Na3AsS4 (P-43m)

This crystal was modelled from Cu3TaS4 (P-43m) by replacing Cu by Na, then replacing Ta by As.

Structure relaxed by PBEsol in the program VASP. Also run on that structure: the hybrid HSE06@PBE (GPAW). Relaxed separately: the machine-learned potential SevenNet-l3i5 and r2SCAN (GPAW).

Computing times, on virtual CPUs of a shared Intel Xeon server
Method | k-points | One run
PBEsol (VASP) | 4×4×4 | not given
r2SCAN (GPAW) | 4×4×4 | 1.7 min on 2 CPUs
HSE06@PBE (GPAW) | 2×2×2 | 24 s on 2 CPUs
SevenNet-l3i5 | n/a | under 1 s on 1 CPU
One run is the wall time to compute the 8-atom cell from scratch, at fixed geometry with those k-points, plus any analysis of its bands, orbitals and charges, which differs between methods.

The formation energy's elemental references include the S8 molecule.

The crystal is cubic (P-43m). Its primitive cell in fractional coordinates:
a, b, c = 6.826, 6.826, 6.826 Å; α, β, γ = 90°, 90°, 90°
S 0.8154 0.8154 0.8154
S 0.1846 0.1846 0.8154
S 0.1846 0.8154 0.1846
S 0.8154 0.1846 0.1846
Na 0 0.5 0
Na 0 0 0.5
Na 0.5 0 0
As 0 0 0

Na has 4 S at 2.79 Å; As has 4 S at 2.18 Å.

Property | Method and value
Band gap (eV) | PBEsol gives 2.72, HSE06@PBE gives 3.89, r2SCAN gives 3.14
Formation energy (eV/atom) | PBEsol gives −0.724, SevenNet-l3i5 gives −0.743, r2SCAN gives −0.893
Volume per atom (Å³) | PBEsol gives 39.76, SevenNet-l3i5 gives 41.84, r2SCAN gives 40.05
Mean static permittivity | PBEsol gives 3.2
Bulk modulus (GPa) | PBEsol gives 9, SevenNet-l3i5 gives 5
Long-wavelength refractive index | PBEsol gives 1.52

In PBEsol the gap is nearly direct; the valence edge is mainly S p; the conduction edge is mainly S p and As s.

A sample of this composition has been made, with a cell that fits P-421c (Alders, 2022).

At 0 K, PBEsol finds it unstable, with imaginary vibration at the zone centre (down to 27i cm⁻¹).